Relaxed structures: TaVSe5

Hydrostatic pressure was applied to TaVSe5. The atoms and the lattice relaxed at each pressure.

TaVSe5 (I4mm), at 1.5 GPa, spin-polarized, relaxed in PBE (VASP):
{"group": "I4mm", "cell": {"a": 6.645, "c": 11.482}, "sites": [["Se", "2a", 0, 0, 0.0046], ["Se", "8c", 0.2455, 0.2455, 0.2481], ["Ta", "2a", 0, 0, 0.7995], ["V", "2a", 0, 0, 0.2036]]}

TaVSe5 (I4mm), at 3 GPa, spin-polarized, relaxed in PBE (VASP):
{"group": "I4mm", "cell": {"a": 6.644, "c": 11.054}, "sites": [["Se", "2a", 0, 0, 0.0045], ["Se", "8c", 0.2447, 0.2447, 0.2487], ["Ta", "2a", 0, 0, 0.7931], ["V", "2a", 0, 0, 0.2078]]}

TaVSe5 (I4mm), at 4.5 GPa, spin-polarized, relaxed in PBE (VASP):
{"group": "I4mm", "cell": {"a": 6.671, "c": 10.465}, "sites": [["Se", "2a", 0, 0, 0.0037], ["Se", "8c", 0.2442, 0.2442, 0.2496], ["Ta", "2a", 0, 0, 0.7823], ["V", "2a", 0, 0, 0.2154]]}
